Relaxed structures: W2MoCrN4

In W2MoCrN4, one N atom in 12 (next to 3 Cr and 3 W) was replaced by C or O. All runs used one cell of 24 atoms, in which the atoms and the lattice relaxed.

C substituting for N (next to 3 Cr and 3 W) in W2MoCrN4 (Cm), 1 in 12, spin-polarized, relaxed in PBEsol:
24
Lattice="-3.6867 -4.2405 -0.0378 3.6867 -4.2405 0.0378 -1.0587 0 7.3273" pbc="T T T"
Cr -1.059 -5.632 0.928
Cr 2.7 -4.24 0.937
Cr -1.059 -2.849 0.928
N 1.004 -5.649 1.232
C -2.613 -4.24 1.184
N 1.004 -2.832 1.232
W 0.526 -7.066 2.698
W 0.533 -4.24 2.686
W 0.526 -1.415 2.698
N -1.042 -5.659 2.977
N 2.657 -4.24 2.991
N -1.042 -2.822 2.977
Mo -1.58 -7.066 4.586
Mo -1.564 -4.24 4.565
Mo -1.58 -1.415 4.586
N 0.51 -7.067 4.938
N 0.519 -4.24 4.933
N 0.51 -1.414 4.938
W -3.698 -4.24 6.421
W -0.023 -5.654 6.476
W -0.023 -2.827 6.476
N -1.574 -4.24 6.731
N -1.589 -7.07 6.756
N -1.589 -1.411 6.756
